Crystal record: BaNi2Sb2 (I4/mmm)

This crystal was derived from SrNi2Sb2 (I4/mmm) by replacing Sr by Ba.

VASP relaxed the cell in PBEsol, with PBE PAW potentials (Ni, Sb, Ba_sv_GW), a 520 eV cutoff, Gaussian smearing of 0.1 eV. That geometry also served for the hybrid HSE06 (VASP). A copy was also relaxed with the machine-learned potential SevenNet-0 and r2SCAN (VASP).

Computing times, on virtual CPUs of a shared Intel Xeon server
Method | k-points | One run
PBEsol (VASP) | 9×9×9 | not given
r2SCAN+SOC (VASP) | 9×9×9 | not given
r2SCAN (VASP) | 9×9×9 | not given
HSE06 (VASP) | 8×8×8 | not given
SevenNet-0 | n/a | under 1 s on 1 CPU
PBEsol+DMFT (w2dynamics) | 10×10×10 | 6.3 min on 8 CPUs
One run is the wall time to compute the 5-atom cell from scratch, at fixed geometry with those k-points, plus any analysis of its bands, orbitals and charges, which differs between methods. HSE06 (VASP) takes its exact exchange from every second k-point along each axis. DMFT's k-points and times are for primitive cells, which can have fewer atoms, and one run covers its bands and all the iterations of its loop.

A machine-learned potential finds that this structure, once disturbed, distorts and gains at least 25 meV per atom. The properties listed below are for a state with no moment on Ni. HSE06 tends to make a metal's bands too wide and its moments too large, so a GGA is often nearer to measurement. The density of states is a broadened average over interpolated bands, and can be 20% or more from the value at the Fermi level itself.

The crystal is tetragonal (I4/mmm). Its primitive cell in extended XYZ format, in Å:
5
Lattice="0 -4.4761 0 -4.4761 0 0 2.2381 -2.2381 -5.4811" pbc="T T T"
Ni -2.238 -4.476 -2.741
Ni 0 -2.238 -2.741
Ba 0 0 0
Sb -2.238 -2.238 -1.591
Sb 0 -4.476 -3.89

Property | Method and value
Formation energy (eV/atom) | PBEsol gives −0.566, SevenNet-0 gives −0.564, r2SCAN gives −0.592
Volume per atom (Å³) | PBEsol gives 21.96, SevenNet-0 gives 23.56, r2SCAN gives 22.94
Density of states at E_F (states/eV per atom) | PBEsol gives 0.58, HSE06 gives 0.37, r2SCAN gives 0.58

It has no band gap in PBEsol, and the states at the Fermi level are mainly Ni d. It has none in HSE06 either. Dynamical mean-field theory (PBEsol+DMFT in w2dynamics; U = 8.5 eV and J = 0.93 eV on Ni d; a static U of 2 eV on Sb p) describes the paramagnet at 600 K. Such results depend on U and J, and some true Mott insulators stay metals. The paramagnet is a Fermi liquid. It has a mass enhancement of 1.3 and no large unscreened d moment.

At 0 K, SevenNet-0 finds it unstable, with imaginary vibration at the zone centre (down to 50i cm⁻¹).